Computed properties of YTeBr (Pmmn)

The starting structure is a calculated one, made by putting other elements into a structure from the Materials Project or the Crystallography Open Database and relaxing it with the learned potential PET-OMat.

VASP relaxed the cell in HSE06+D3, with PBE PAW potentials (Br, Y_sv, Te_GW), a 450 eV cutoff, Gaussian smearing of 0.02 eV, 25% exact exchange screened at 0.2 1/Å, and energies, forces and stresses corrected to twice the k-points along each axis by r2SCAN's change. That geometry also served for G0W0@HSE06 (VASP).

Computing times, on virtual CPUs of a shared AMD EPYC server
Method | k-points | One run
HSE06+D3 (VASP) | 4×3×2 | not given
r2SCAN+D3(BJ) (our DFT code) | 6×4×3 | 30 s on 1 CPU
r2SCAN+rVV10 (VASP) | 6×4×3 | not given
DD-RSH-CAM (VASP) | 4×3×2 | not given
G0W0@HSE06 (VASP) | 4×3×2 | not given
evGW0@PBEsol (VASP) | 4×3×2 | not given
One run is the wall time to compute the 6-atom cell from scratch, at fixed geometry with those k-points, plus any analysis of its bands, orbitals and charges, which differs between methods. One run of DD-RSH-CAM (VASP) leaves out the run for its permittivity. Semilocal runs correct the energies, forces and stresses of HSE06+D3 (VASP) for a coarse k-mesh, and a single run's time leaves them out.

The G0W0@HSE06 gap is rough, as its basis and k-mesh aren't fully converged. Spin-orbit coupling is left out of the properties listed below, though the crystal holds Te. HSE06+D3 (VASP): In tests on layered crystals, this functional mostly had a layer's own lattice within 1%, but put the layers 2 to 3% too far apart. The HSE06+D3 k-mesh is coarse, which can put its gap about 0.05 eV off.

Method | Band gap (eV) | Volume per atom (Å³)
HSE06+D3 | 2.06 | 35.36
G0W0@HSE06 | 2.61 | n/a

In HSE06+D3 the gap is indirect; the valence edge is mainly Te p; the conduction edge is mainly Y d. The self-consistent evGW0@PBEsol in the program VASP gives a band gap of 2.47 eV. Local-orbital LDA in the program CP2K disagrees on the band gap, giving 0.92 eV. LDA in the program GPAW disagrees on the band gap, giving 0.99 eV.

At 0 K, HSE06+D3 finds no imaginary vibration at the zone centre.

{"space_group": "Pmmn (No. 59, origin choice 1)", "abc_angstrom": [4.222, 6.079, 8.269], "angles": [90, 90, 90], "sites": [["Br", "2b", 0.5, 0, 0.3711], ["Y", "2a", 0, 0, 0.1471], ["Te", "2b", 0, 0.5, 0.1231]]}